Relaxed structures from a DFT study of Ru on As's site in As2Se3 (C2/m)

They can include metastable forms and reference structures, such as a clean host or a free molecule. Learned potentials proposed many of the starting structures, and made any amorphous part.

A periodic cell (As19RuSe30, charge -1), relaxed in r2SCAN+rVV10:
50
Lattice="-0.8078 0 9.4708 6.8407 -9.333 0.0162 6.8407 9.333 0.0162" pbc="T T T"
Se 11.861 0.003 0.227
Se 4.911 1.792 0.246
Se 5.029 -5.493 0.324
Se 4.913 -1.788 0.251
Se 5.03 5.494 0.325
As 9.54 0.004 1.24
As 9.55 -3.644 1.326
As 9.545 3.652 1.323
As 2.623 -1.814 1.446
As 2.622 1.817 1.44
Se 7.094 -3.697 2.721
Se 7.1 0 2.727
Se 7.089 3.709 2.712
Se 7.224 -7.581 3.009
Se 3.515 0.006 3.026
Se 7.212 7.582 2.997
Se 3.449 -3.703 3.179
Se 10.346 -1.854 3.178
Se 10.336 1.863 3.182
Se 3.45 3.702 3.181
As 8.065 -5.531 4.111
As 8.114 -1.858 4.072
As 8.099 1.864 4.064
As 8.062 5.541 4.112
Ru 1.53 -0.008 4.565
As 12.891 0.007 5.279
As 4.847 -5.626 5.377
As 4.806 -1.818 5.364
As 4.798 1.824 5.373
As 4.849 5.635 5.377
Se 2.406 -1.735 6.06
Se 2.396 1.732 6.062
Se 9.43 -3.688 6.21
Se 9.432 3.696 6.217
Se 9.478 0.004 6.33
Se 5.732 -3.628 6.7
Se 5.732 3.637 6.701
Se 5.657 -0.002 6.825
Se 5.88 -7.356 6.856
Se 5.881 7.366 6.851
As 10.154 -1.707 7.947
As 10.153 1.717 7.95
As 3.129 0.004 8.187
As 3.257 -3.795 8.309
As 3.254 3.799 8.306
Se 7.791 -5.503 9.232
Se 7.856 -1.855 9.17
Se 0.873 0.001 9.211
Se 7.855 1.859 9.168
Se 7.791 5.509 9.227

A periodic cell (As19RuSe30, charge -1, atomic moments summing to 1.6 μB), relaxed in r2SCAN+rVV10:
50
Lattice="-0.8078 0 9.4708 6.8407 -9.333 0.0162 6.8407 9.333 0.0162" pbc="T T T"
Se 4.924 -1.809 0.246
Se 4.925 1.814 0.244
Se 5.046 -5.489 0.343
Se 11.86 0.004 0.259
Se 5.048 5.494 0.345
As 9.524 0.003 1.242
As 9.57 -3.641 1.344
As 9.566 3.647 1.345
As 2.628 -1.825 1.395
As 2.626 1.833 1.397
Se 7.106 -3.707 2.717
Se 7.077 0.001 2.695
Se 7.103 3.715 2.713
Se 7.234 -7.582 2.989
Se 3.489 0.003 3.033
Se 7.232 7.586 2.993
Se 3.459 -3.733 3.203
Se 10.315 -1.831 3.177
Se 10.31 1.837 3.18
Se 3.458 3.736 3.205
As 8.081 -5.534 4.132
As 8.078 -1.846 4.056
As 8.07 1.852 4.053
As 8.082 5.54 4.132
Ru 1.492 0.002 4.497
As 4.748 -1.841 5.328
As 12.844 0.004 5.294
As 4.747 1.846 5.329
As 4.849 -5.644 5.389
As 4.848 5.649 5.388
Se 2.388 -1.758 6.071
Se 2.388 1.762 6.074
Se 9.435 -3.664 6.226
Se 9.436 3.671 6.228
Se 9.469 0.003 6.377
Se 5.724 -3.642 6.675
Se 5.724 3.648 6.674
Se 5.651 0.001 6.763
Se 5.894 -7.38 6.872
Se 5.893 7.388 6.87
As 10.156 -1.711 7.983
As 10.156 1.718 7.986
As 3.21 0.002 8.152
As 3.274 -3.809 8.294
As 3.277 3.812 8.296
Se 7.81 -5.522 9.24
Se 7.849 -1.871 9.17
Se 0.905 0.003 9.249
Se 7.849 1.875 9.169
Se 7.809 5.524 9.238

A periodic cell (As19RuSe30, charge +1, atomic moments summing to 1.6 μB), relaxed in r2SCAN+rVV10:
50
Lattice="-0.8078 0 9.4708 6.8407 -9.333 0.0162 6.8407 9.333 0.0162" pbc="T T T"
Se 5.057 -5.535 0.289
Se 4.952 -1.818 0.269
Se 11.88 0.004 0.307
Se 4.956 1.826 0.266
Se 5.062 5.545 0.285
As 9.538 0.004 1.312
As 9.505 -3.728 1.354
As 2.642 -1.835 1.353
As 2.645 1.843 1.352
As 9.501 3.734 1.353
Se 7.126 -3.75 2.662
Se 7.095 0.001 2.653
Se 7.117 3.757 2.662
Se 7.242 -7.637 3.048
Se 7.239 7.644 3.05
Se 3.45 0.001 3.115
Se 3.47 -3.73 3.161
Se 10.272 -1.867 3.22
Se 10.266 1.875 3.216
Se 3.476 3.736 3.163
As 8.032 -1.853 4.048
As 8.025 1.86 4.045
As 8.102 -5.571 4.123
As 8.095 5.576 4.121
Ru 1.551 0.003 4.428
As 4.815 -5.609 5.385
As 4.848 -1.845 5.368
As 11.619 0.004 5.402
As 4.846 1.849 5.368
As 4.811 5.617 5.382
Se 2.487 -1.751 6.052
Se 2.486 1.757 6.053
Se 9.429 -3.708 6.295
Se 9.43 3.716 6.294
Se 9.41 0.005 6.357
Se 5.806 -7.47 6.738
Se 5.739 -3.669 6.733
Se 5.737 3.674 6.732
Se 5.805 7.48 6.735
Se 5.75 0.001 6.768
As 3.31 -3.798 8.23
As 10.193 -1.843 8.173
As 3.271 0 8.162
As 10.193 1.849 8.173
As 3.317 3.802 8.231
Se 7.819 -5.572 9.246
Se 7.864 -1.855 9.183
Se 0.965 0.005 9.185
Se 7.863 1.858 9.182
Se 7.816 5.578 9.241

A periodic cell (As19RuSe30, charge +3), relaxed in r2SCAN+rVV10:
50
Lattice="-0.8078 0 9.4708 6.8407 -9.333 0.0162 6.8407 9.333 0.0162" pbc="T T T"
Se 5.05 -5.537 0.316
Se 4.908 -1.81 0.266
Se 11.882 0.002 0.31
Se 4.91 1.815 0.265
Se 5.052 5.541 0.313
As 2.622 -1.878 1.293
As 2.624 1.886 1.295
As 9.504 -3.709 1.389
As 9.527 0 1.351
As 9.503 3.711 1.389
Se 7.107 -3.747 2.672
Se 7.094 0 2.658
Se 7.105 3.751 2.672
Se 7.282 -7.65 3.028
Se 3.378 0.002 3.046
Se 7.276 7.653 3.03
Se 3.449 -3.689 3.137
Se 3.45 3.691 3.137
Se 10.246 -1.892 3.251
Se 10.242 1.896 3.252
As 8.092 -5.559 4.119
As 7.996 -1.859 4.067
As 7.992 1.862 4.066
As 8.091 5.563 4.12
Ru 1.56 0 4.397
As 4.831 -5.612 5.428
As 4.857 -1.829 5.427
As 11.629 0.003 5.429
As 4.855 1.831 5.43
As 4.831 5.614 5.428
Se 2.473 -1.746 6.044
Se 2.472 1.749 6.045
Se 9.433 -3.733 6.31
Se 9.432 3.737 6.309
Se 9.421 0.004 6.396
Se 5.814 -7.466 6.765
Se 5.717 -3.659 6.806
Se 5.718 3.661 6.809
Se 5.81 7.469 6.767
Se 5.719 0 6.858
As 3.227 0.002 8.132
As 3.307 -3.845 8.221
As 10.199 -1.831 8.202
As 10.199 1.835 8.203
As 3.31 3.845 8.219
Se 7.863 -1.856 9.228
Se 0.917 0.004 9.17
Se 7.865 1.856 9.226
Se 7.781 -5.582 9.282
Se 7.782 5.584 9.28

A periodic cell (As19RuSe30, charge +3, atomic moments summing to 1.5 μB), relaxed in r2SCAN+rVV10:
50
Lattice="-0.8078 0 9.4708 6.8407 -9.333 0.0162 6.8407 9.333 0.0162" pbc="T T T"
Se 4.925 -1.81 0.225
Se 5.049 -5.555 0.28
Se 11.879 0.008 0.299
Se 4.928 1.793 0.257
Se 5.055 5.553 0.301
As 2.622 -1.877 1.321
As 9.505 0.009 1.32
As 2.638 1.856 1.308
As 9.511 -3.704 1.379
As 9.507 3.721 1.365
Se 7.107 -0.001 2.641
Se 7.13 -3.752 2.717
Se 7.123 3.77 2.706
Se 7.317 -7.633 3.046
Se 3.504 -3.697 3.121
Se 3.437 0.033 3.071
Se 3.512 3.716 3.113
Se 7.258 7.646 3.055
Se 10.279 -1.884 3.206
Se 10.266 1.866 3.204
As 8.037 -1.843 4.065
As 8.028 1.857 4.058
As 8.159 5.569 4.147
As 8.186 -5.542 4.158
Ru 1.582 0.014 4.412
As 4.807 -5.624 5.362
As 4.87 -1.822 5.38
As 11.611 -0.003 5.418
As 4.885 1.846 5.37
As 4.801 5.634 5.392
Se 2.477 -1.735 6.033
Se 2.498 1.764 6.02
Se 9.403 -3.709 6.3
Se 9.413 3.7 6.265
Se 9.399 -0.013 6.372
Se 5.793 -7.464 6.735
Se 5.742 -3.677 6.717
Se 5.739 0.001 6.813
Se 5.715 3.681 6.761
Se 5.79 7.473 6.759
As 3.227 -0.01 8.143
As 3.299 -3.826 8.211
As 10.18 -1.816 8.197
As 10.183 1.836 8.182
As 3.318 3.832 8.22
Se 7.849 -1.862 9.196
Se 0.934 0.019 9.165
Se 7.855 1.864 9.202
Se 7.801 5.583 9.24
Se 7.791 -5.626 9.29

A periodic cell (As19RuSe30, charge -3), relaxed in r2SCAN+rVV10:
50
Lattice="-0.8078 0 9.4708 6.8407 -9.333 0.0162 6.8407 9.333 0.0162" pbc="T T T"
Se 4.965 -1.823 0.232
Se 4.964 1.829 0.231
Se 5.033 -5.487 0.337
Se 11.87 0.003 0.266
Se 5.032 5.492 0.341
As 9.537 -3.657 1.295
As 9.532 0.005 1.25
As 9.534 3.665 1.293
As 2.64 -1.784 1.456
As 2.637 1.789 1.457
Se 7.095 -3.708 2.714
Se 7.087 0.002 2.689
Se 7.095 3.716 2.71
Se 7.227 -7.579 2.968
Se 3.509 0.003 3.012
Se 7.228 7.584 2.969
Se 3.461 -3.749 3.236
Se 10.327 -1.82 3.154
Se 10.324 1.825 3.157
Se 3.458 3.751 3.235
As 8.102 -1.851 4.043
As 8.096 1.857 4.039
As 8.059 -5.549 4.128
As 8.062 5.556 4.129
Ru 1.43 0.003 4.54
As 4.714 -1.862 5.304
As 4.709 1.869 5.305
As 4.868 -5.649 5.414
As 12.919 0.002 5.359
As 4.867 5.655 5.414
Se 2.381 -1.772 6.094
Se 2.38 1.777 6.099
Se 9.442 -3.647 6.204
Se 9.445 3.653 6.207
Se 9.502 0.003 6.363
Se 5.704 -3.642 6.663
Se 5.669 0.003 6.709
Se 5.703 3.648 6.662
Se 5.896 -7.339 6.945
Se 5.899 7.343 6.943
As 10.165 -1.72 7.972
As 10.169 1.726 7.973
As 3.241 0.002 8.147
As 3.25 -3.766 8.319
As 3.249 3.769 8.323
Se 7.784 -5.484 9.197
Se 7.838 -1.863 9.159
Se 7.837 1.867 9.16
Se 7.785 5.486 9.195
Se 0.917 0 9.261

A periodic cell (As19RuSe30, charge -2, atomic moments summing to 0.8 μB), relaxed in r2SCAN+rVV10:
50
Lattice="-0.8078 0 9.4708 6.8407 -9.333 0.0162 6.8407 9.333 0.0162" pbc="T T T"
Se 5.035 -5.485 0.338
Se 4.933 -1.806 0.255
Se 11.872 0.004 0.251
Se 4.931 1.81 0.251
Se 5.037 5.491 0.339
As 9.545 -3.652 1.313
As 9.539 0.005 1.253
As 9.54 3.66 1.315
As 2.639 -1.794 1.46
As 2.637 1.8 1.463
Se 7.105 -3.704 2.731
Se 7.107 0.003 2.711
Se 7.099 3.71 2.725
Se 7.209 -7.573 2.998
Se 3.519 0.003 3.025
Se 7.214 7.581 3.004
Se 3.46 -3.722 3.206
Se 10.34 -1.836 3.176
Se 10.335 1.843 3.18
Se 3.461 3.728 3.208
As 8.072 -5.544 4.133
As 8.114 -1.851 4.068
As 8.106 1.859 4.064
As 8.072 5.548 4.131
Ru 1.485 0.009 4.565
As 4.768 -1.834 5.341
As 12.899 0.004 5.325
As 4.766 1.841 5.339
As 4.856 -5.641 5.397
As 4.855 5.647 5.395
Se 2.388 -1.759 6.073
Se 2.391 1.763 6.082
Se 9.436 -3.664 6.213
Se 9.437 3.672 6.217
Se 9.494 0.004 6.355
Se 5.723 -3.637 6.683
Se 5.722 3.642 6.682
Se 5.675 0.003 6.77
Se 5.896 -7.347 6.898
Se 5.895 7.354 6.896
As 10.16 -1.711 7.97
As 10.161 1.721 7.973
As 3.174 0 8.186
As 3.251 -3.787 8.316
As 3.25 3.792 8.32
Se 7.791 -5.486 9.219
Se 7.849 -1.853 9.168
Se 0.895 0.003 9.242
Se 7.848 1.859 9.167
Se 7.791 5.49 9.215

A periodic cell (As19RuSe30, atomic moments summing to 0.8 μB), relaxed in r2SCAN+rVV10:
50
Lattice="-0.8078 0 9.4708 6.8407 -9.333 0.0162 6.8407 9.333 0.0162" pbc="T T T"
Se 5.05 -5.528 0.284
Se 4.983 -1.826 0.275
Se 11.877 0.004 0.316
Se 4.98 1.833 0.278
Se 5.054 5.538 0.284
As 9.497 -3.745 1.338
As 9.54 0.005 1.31
As 9.493 3.754 1.335
As 2.65 -1.809 1.393
As 2.651 1.816 1.392
Se 7.123 -3.76 2.665
Se 7.093 0.002 2.657
Se 7.118 3.766 2.663
Se 7.247 -7.637 3.047
Se 7.243 7.644 3.04
Se 3.425 0.003 3.139
Se 3.472 -3.744 3.187
Se 10.275 -1.858 3.205
Se 10.27 1.864 3.202
Se 3.476 3.75 3.185
As 8.04 -1.856 4.045
As 8.036 1.863 4.043
As 8.093 -5.575 4.136
As 8.084 5.583 4.13
Ru 1.51 0.005 4.472
As 4.832 -1.861 5.342
As 4.834 1.87 5.337
As 4.809 -5.598 5.375
As 11.625 0.003 5.399
As 4.805 5.604 5.374
Se 2.492 -1.756 6.073
Se 2.496 1.764 6.071
Se 9.429 -3.699 6.29
Se 9.432 3.705 6.287
Se 9.41 0.003 6.354
Se 5.808 -7.482 6.73
Se 5.737 -3.677 6.709
Se 5.762 0.003 6.71
Se 5.734 3.684 6.711
Se 5.807 7.49 6.728
As 3.294 -3.765 8.246
As 10.189 -1.851 8.172
As 3.31 -0.001 8.179
As 10.19 1.857 8.17
As 3.301 3.77 8.246
Se 7.817 -5.56 9.224
Se 7.864 -1.859 9.171
Se 0.988 0.004 9.222
Se 7.865 1.863 9.172
Se 7.812 5.557 9.212

A periodic cell (As19RuSe30, atomic moments summing to 2.3 μB), relaxed in r2SCAN+rVV10:
50
Lattice="-0.8078 0 9.4708 6.8407 -9.333 0.0162 6.8407 9.333 0.0162" pbc="T T T"
Se 4.944 -1.795 0.206
Se 4.946 1.801 0.206
Se 5.051 -5.486 0.336
Se 11.834 0.001 0.264
Se 5.052 5.492 0.339
As 9.502 0.003 1.238
As 9.589 -3.624 1.357
As 2.615 -1.852 1.397
As 2.616 1.859 1.402
As 9.589 3.631 1.356
Se 7.111 -3.691 2.747
Se 7.073 0.003 2.704
Se 7.112 3.698 2.749
Se 7.271 -7.571 2.963
Se 7.271 7.576 2.969
Se 10.32 -1.808 3.132
Se 3.513 0.002 3.086
Se 10.318 1.814 3.13
Se 3.501 -3.763 3.215
Se 3.497 3.769 3.216
As 8.08 -1.835 4.064
As 8.078 1.84 4.063
As 8.128 -5.513 4.164
As 8.135 5.518 4.167
Ru 1.487 0.003 4.459
As 4.709 -1.853 5.281
As 4.704 1.86 5.279
As 4.839 -5.646 5.378
As 12.812 0.004 5.378
As 4.836 5.651 5.377
Se 2.355 -1.747 6.044
Se 2.353 1.754 6.045
Se 9.427 -3.656 6.218
Se 9.429 3.66 6.219
Se 9.454 0.003 6.399
Se 5.696 3.667 6.648
Se 5.696 -3.662 6.651
Se 5.616 0.003 6.702
Se 5.909 -7.397 6.895
Se 5.908 7.404 6.891
As 10.135 -1.716 7.995
As 10.137 1.721 7.999
As 3.213 0.002 8.151
As 3.285 -3.783 8.297
As 3.287 3.785 8.302
Se 7.844 -1.894 9.162
Se 7.843 1.899 9.163
Se 7.809 -5.593 9.285
Se 0.903 0.003 9.297
Se 7.808 5.595 9.281

A periodic cell (As19RuSe30, charge +2, atomic moments summing to 2.3 μB), relaxed in r2SCAN+rVV10:
50
Lattice="-0.8078 0 9.4708 6.8407 -9.333 0.0162 6.8407 9.333 0.0162" pbc="T T T"
Se 5.049 -5.54 0.293
Se 4.94 -1.804 0.257
Se 11.882 0.003 0.297
Se 4.944 1.813 0.259
Se 5.055 5.549 0.29
As 9.517 0.004 1.311
As 9.51 -3.718 1.366
As 2.627 -1.86 1.351
As 2.63 1.867 1.35
As 9.506 3.723 1.366
Se 7.11 0.002 2.645
Se 7.134 -3.755 2.713
Se 7.128 3.763 2.716
Se 7.262 -7.634 3.053
Se 3.506 -3.725 3.141
Se 3.458 0.002 3.11
Se 3.51 3.731 3.143
Se 7.259 7.64 3.056
Se 10.286 -1.864 3.208
Se 10.28 1.872 3.204
As 8.046 -1.848 4.061
As 8.041 1.852 4.06
As 8.164 -5.568 4.162
As 8.161 5.572 4.164
Ru 1.573 0.003 4.437
As 4.862 -1.84 5.343
As 4.86 1.846 5.341
As 4.793 -5.624 5.364
As 11.607 0.005 5.407
As 4.789 5.632 5.36
Se 2.481 -1.746 6.038
Se 2.48 1.753 6.038
Se 9.404 -3.703 6.279
Se 9.402 3.709 6.279
Se 9.395 0.005 6.366
Se 5.79 -7.463 6.735
Se 5.729 -3.678 6.704
Se 5.748 0.002 6.749
Se 5.728 3.683 6.702
Se 5.791 7.475 6.729
As 3.302 -3.811 8.225
As 10.182 -1.83 8.18
As 3.238 0.002 8.188
As 10.181 1.836 8.181
As 3.309 3.814 8.226
Se 7.855 -1.86 9.19
Se 0.945 0.004 9.199
Se 7.853 1.864 9.19
Se 7.809 5.589 9.246
Se 7.812 -5.585 9.251

A periodic cell (As19RuSe30, charge -1), relaxed in r2SCAN+rVV10:
50
Lattice="-0.8078 0 9.4708 6.8407 -9.333 0.0162 6.8407 9.333 0.0162" pbc="T T T"
Se 4.976 -1.741 0.174
Se 4.976 1.741 0.176
Se 5.026 -5.585 0.356
Se 11.84 0.002 0.366
Se 5.026 5.585 0.355
As 9.551 -3.746 1.31
As 2.732 -1.816 1.294
As 9.535 0.003 1.337
As 2.733 1.816 1.295
As 9.55 3.75 1.313
Se 7.034 -3.779 2.72
Se 7.003 -0.001 2.709
Se 7.033 3.777 2.719
Se 7.079 -7.478 2.784
Se 7.079 7.478 2.783
Se 10.225 -1.871 3.248
Se 3.47 -0.001 3.249
Se 10.224 1.869 3.245
Se 3.476 -3.758 3.279
Se 3.479 3.755 3.283
As 8.061 -5.636 4.13
As 7.957 -1.888 4.056
As 1.23 -0.001 4.116
As 7.956 1.886 4.054
As 8.06 5.633 4.127
As 4.884 -1.947 5.286
As 4.883 1.945 5.283
As 4.79 -5.623 5.385
As 4.785 5.62 5.379
As 11.631 -0.002 5.453
Se 9.413 -3.716 6.335
Se 9.416 3.715 6.334
Se 2.7 -1.77 6.381
Se 9.41 -0.001 6.379
Se 2.698 1.769 6.383
Se 5.833 -3.764 6.72
Se 5.833 3.761 6.714
Se 5.779 -7.478 6.785
Se 5.551 -0.002 6.765
Se 5.777 7.475 6.783
Ru 3.407 0 7.986
As 3.394 -3.719 8.177
As 10.183 -1.876 8.194
As 10.182 1.874 8.192
As 3.393 3.715 8.174
Se 7.897 -5.641 9.167
Se 7.861 -1.885 9.206
Se 1.194 -0.001 9.164
Se 7.861 1.88 9.206
Se 7.896 5.638 9.168

A periodic cell (As19RuSe30, charge +1), relaxed in r2SCAN+rVV10:
50
Lattice="-0.8078 0 9.4708 6.8407 -9.333 0.0162 6.8407 9.333 0.0162" pbc="T T T"
Se 5.046 -1.749 0.159
Se 5.025 1.781 0.157
Se 5.044 5.552 0.326
Se 5.034 -5.58 0.369
Se 11.827 -0.011 0.369
As 9.551 -3.708 1.335
As 2.789 -1.825 1.32
As 9.531 0.018 1.322
As 2.772 1.867 1.333
As 9.56 3.742 1.336
Se 7.036 -3.79 2.699
Se 6.961 -0.014 2.706
Se 7.016 3.759 2.684
Se 7.133 7.478 2.72
Se 7.114 -7.506 2.762
Se 10.211 -1.863 3.209
Se 10.197 1.834 3.201
Se 3.464 -3.797 3.274
Se 3.517 -0.003 3.321
Se 3.483 3.744 3.286
As 7.956 -1.898 4.04
As 7.923 1.87 4.028
As 8.052 -5.629 4.118
As 1.26 -0.009 4.115
As 8.037 5.601 4.092
As 4.878 -1.926 5.337
As 4.901 1.936 5.313
As 4.82 -5.603 5.4
As 11.676 0.009 5.444
As 4.856 5.608 5.389
Se 9.456 -3.751 6.325
Se 9.437 3.735 6.349
Se 2.701 -1.768 6.441
Se 9.433 -0.003 6.369
Se 2.716 1.758 6.426
Se 5.803 -7.486 6.784
Se 5.822 -3.765 6.763
Se 5.614 -0.004 6.785
Se 5.833 3.774 6.757
Se 5.811 7.483 6.778
Ru 3.442 0.044 8.034
As 3.401 -3.733 8.203
As 10.172 -1.839 8.169
As 10.18 1.873 8.19
As 3.379 3.776 8.197
Se 7.915 -5.686 9.219
Se 7.866 -1.943 9.175
Se 1.244 -0.004 9.207
Se 7.87 1.907 9.179
Se 7.915 5.7 9.232

A periodic cell (As19RuSe30, charge +1, atomic moments summing to 1.6 μB), relaxed in r2SCAN+rVV10:
50
Lattice="-0.8078 0 9.4708 6.8407 -9.333 0.0162 6.8407 9.333 0.0162" pbc="T T T"
Se 5.011 -1.749 0.161
Se 5.01 1.751 0.157
Se 5.009 -5.581 0.338
Se 5.017 5.581 0.33
Se 11.827 -0.001 0.359
As 9.535 -3.715 1.315
As 2.766 -1.865 1.337
As 9.53 0.003 1.324
As 2.766 1.869 1.338
As 9.525 3.719 1.313
Se 7.135 -7.479 2.722
Se 7.019 -3.766 2.693
Se 6.986 -0.003 2.69
Se 7.004 3.761 2.684
Se 7.133 7.478 2.713
Se 10.196 -1.866 3.212
Se 3.492 -0.006 3.234
Se 10.188 1.868 3.206
Se 3.442 -3.759 3.275
Se 3.456 3.753 3.285
As 7.936 -1.884 4.043
As 7.925 1.882 4.035
As 8.039 -5.607 4.108
As 1.247 -0.002 4.084
As 8.025 5.603 4.098
As 4.874 -1.93 5.338
As 4.873 1.929 5.337
As 4.823 -5.615 5.418
As 4.82 5.615 5.412
As 11.67 0.002 5.458
Se 9.434 -3.723 6.331
Se 9.435 3.724 6.335
Se 2.686 -1.779 6.394
Se 9.43 0.003 6.355
Se 2.686 1.772 6.393
Se 5.801 -7.48 6.789
Se 5.813 -3.748 6.759
Se 5.601 -0.005 6.82
Se 5.812 3.746 6.757
Se 5.8 7.482 6.784
Ru 3.385 -0.005 8.025
As 3.361 -3.762 8.193
As 10.177 -1.854 8.175
As 10.176 1.855 8.178
As 3.364 3.761 8.193
Se 7.889 -5.661 9.208
Se 7.861 -1.906 9.18
Se 1.232 0.001 9.214
Se 7.859 1.894 9.175
Se 7.884 5.662 9.201

A periodic cell (As19RuSe30, charge +3, atomic moments summing to 1.6 μB), relaxed in r2SCAN+rVV10:
50
Lattice="-0.8078 0 9.4708 6.8407 -9.333 0.0162 6.8407 9.333 0.0162" pbc="T T T"
Se 5.03 -1.748 0.186
Se 5.029 1.766 0.169
Se 5.001 -5.613 0.328
Se 11.821 -0.007 0.346
Se 5.014 5.613 0.297
As 9.516 -3.68 1.296
As 9.5 -0.002 1.323
As 9.499 3.679 1.284
As 2.788 -1.926 1.365
As 2.792 1.932 1.363
Se 6.949 -0.005 2.649
Se 6.981 3.758 2.642
Se 7.171 -7.487 2.675
Se 7.002 -3.769 2.661
Se 7.164 7.476 2.664
Se 3.406 -3.741 3.223
Se 10.153 -1.873 3.205
Se 10.147 1.891 3.178
Se 3.43 3.716 3.239
Se 3.486 -0.022 3.259
As 7.882 -1.882 4.018
As 7.872 1.88 4.001
As 8.006 -5.608 4.09
As 1.238 -0.008 4.08
As 7.985 5.594 4.074
As 4.863 -1.917 5.379
As 4.868 1.915 5.375
As 4.889 -5.614 5.472
As 11.729 0.011 5.465
As 4.887 5.624 5.451
Se 9.473 -3.742 6.311
Se 9.467 0.021 6.301
Se 9.472 3.76 6.342
Se 2.677 -1.794 6.441
Se 2.68 1.777 6.417
Se 5.824 -7.482 6.837
Se 5.812 -3.754 6.827
Se 5.613 -0.007 6.839
Se 5.816 3.756 6.81
Se 5.82 7.494 6.825
Ru 3.397 0.001 8.088
As 3.359 -3.78 8.182
As 10.181 -1.834 8.167
As 10.179 1.831 8.175
As 3.371 3.784 8.159
Se 7.887 -5.667 9.231
Se 7.841 -1.905 9.17
Se 1.287 0.003 9.23
Se 7.839 1.872 9.158
Se 7.87 5.674 9.207

A periodic cell (As19RuSe30, charge -3), relaxed in r2SCAN+rVV10:
50
Lattice="-0.8078 0 9.4708 6.8407 -9.333 0.0162 6.8407 9.333 0.0162" pbc="T T T"
Se 5.011 -1.772 0.112
Se 4.993 1.769 0.075
Se 5.033 -5.551 0.293
Se 11.854 -0.008 0.283
Se 5.007 5.696 0.366
As 2.74 -1.858 1.189
As 9.543 -3.754 1.272
As 2.776 1.831 1.297
As 9.572 0.12 1.503
As 9.657 3.606 1.481
Se 7.054 0.035 2.75
Se 7.204 -7.519 2.802
Se 7.054 -3.763 2.776
Se 7.046 3.814 2.795
Se 7.145 7.492 2.849
Se 10.488 1.881 3.034
Se 3.626 0.007 3.153
Se 3.592 3.759 3.207
Se 3.553 -3.752 3.314
Se 10.246 -1.802 3.3
As 8.233 -5.689 4.136
As 7.985 -1.936 4.11
As 1.427 -0.001 4.118
As 8.125 5.642 4.186
As 7.55 1.891 4.287
As 5.144 1.927 5.115
As 4.912 -1.974 5.212
As 4.713 5.647 5.301
As 4.687 -5.641 5.354
As 11.475 0.001 5.424
Se 9.333 -3.734 6.228
Se 2.731 -1.755 6.278
Se 9.318 3.728 6.318
Se 9.271 0.039 6.398
Se 2.405 1.792 6.536
Se 5.813 -3.804 6.639
Se 5.781 3.769 6.629
Se 5.687 -7.5 6.739
Se 5.555 -0.004 6.732
Se 5.73 7.495 6.677
Ru 3.433 -0.018 7.925
As 3.253 3.585 7.981
As 3.325 -3.754 8.17
As 10.137 1.833 8.174
As 10.147 -1.88 8.279
Se 7.868 5.718 9.096
Se 7.857 -5.601 9.217
Se 7.84 -1.926 9.213
Se 1.226 -0.002 9.171
Se 7.849 1.908 9.28

A periodic cell (As19RuSe30, charge -2, atomic moments summing to 0.7 μB), relaxed in r2SCAN+rVV10:
50
Lattice="-0.8078 0 9.4708 6.8407 -9.333 0.0162 6.8407 9.333 0.0162" pbc="T T T"
Se 5.02 -1.774 0.135
Se 5.006 1.757 0.105
Se 5.024 -5.57 0.329
Se 11.836 -0.004 0.336
Se 5.008 5.656 0.342
As 9.553 -3.744 1.249
As 2.741 -1.854 1.196
As 2.774 1.828 1.291
As 9.558 0.098 1.463
As 9.614 3.624 1.462
Se 6.984 0.003 2.728
Se 6.995 3.793 2.744
Se 7.164 -7.493 2.772
Se 7.046 -3.782 2.77
Se 7.14 7.479 2.809
Se 10.306 1.873 3.102
Se 3.548 0.017 3.206
Se 3.568 3.758 3.241
Se 3.528 -3.765 3.299
Se 10.236 -1.815 3.273
As 8.166 -5.656 4.121
As 7.985 -1.917 4.094
As 1.326 0.007 4.118
As 7.54 1.885 4.195
As 8.107 5.635 4.156
As 4.881 -1.965 5.225
As 5.045 1.946 5.15
As 4.742 5.656 5.317
As 4.779 -5.643 5.382
As 11.581 0.01 5.444
Se 9.369 -3.724 6.257
Se 2.705 -1.774 6.31
Se 9.39 3.712 6.319
Se 9.354 0.035 6.373
Se 2.602 1.775 6.474
Se 5.819 3.776 6.627
Se 5.819 -3.784 6.668
Se 5.552 -0.009 6.721
Se 5.76 7.496 6.719
Se 5.766 -7.497 6.783
Ru 3.414 -0.008 7.935
As 3.326 3.64 8.042
As 3.336 -3.751 8.183
As 10.151 -1.86 8.243
As 10.155 1.859 8.185
Se 7.875 5.705 9.114
Se 7.892 -5.631 9.162
Se 7.849 -1.926 9.187
Se 1.209 0.008 9.182
Se 7.86 1.904 9.24

A periodic cell (As19RuSe30, atomic moments summing to 0.8 μB), relaxed in r2SCAN+rVV10:
50
Lattice="-0.8078 0 9.4708 6.8407 -9.333 0.0162 6.8407 9.333 0.0162" pbc="T T T"
Se 4.998 -1.749 0.184
Se 5.001 1.75 0.181
Se 5.03 -5.572 0.344
Se 5.034 5.573 0.34
Se 11.845 -0.001 0.364
As 9.554 -3.739 1.322
As 2.74 -1.828 1.305
As 9.541 0.003 1.331
As 2.742 1.833 1.303
As 9.549 3.741 1.323
Se 7.028 -3.777 2.701
Se 6.99 -0.002 2.688
Se 7.025 3.775 2.7
Se 7.079 -7.483 2.754
Se 7.077 7.485 2.756
Se 10.217 -1.868 3.249
Se 10.215 1.866 3.243
Se 3.466 -3.759 3.289
Se 3.475 -0.002 3.26
Se 3.471 3.752 3.29
As 7.948 -1.884 4.041
As 7.945 1.88 4.038
As 8.046 -5.625 4.114
As 1.224 0 4.094
As 8.044 5.623 4.113
As 4.878 -1.944 5.3
As 4.879 1.939 5.299
As 4.79 -5.611 5.382
As 11.641 -0.001 5.438
As 4.789 5.61 5.376
Se 9.417 -3.73 6.347
Se 2.691 -1.761 6.397
Se 9.419 0.001 6.379
Se 2.692 1.76 6.397
Se 9.417 3.727 6.35
Se 5.823 -3.765 6.729
Se 5.823 3.762 6.725
Se 5.776 -7.477 6.776
Se 5.58 -0.004 6.768
Se 5.777 7.478 6.771
Ru 3.419 -0.001 8.004
As 3.385 -3.741 8.187
As 10.186 -1.863 8.189
As 10.185 1.861 8.189
As 3.388 3.74 8.181
Se 7.898 -5.645 9.19
Se 7.866 -1.894 9.203
Se 1.201 0 9.181
Se 7.864 1.886 9.203
Se 7.895 5.643 9.189
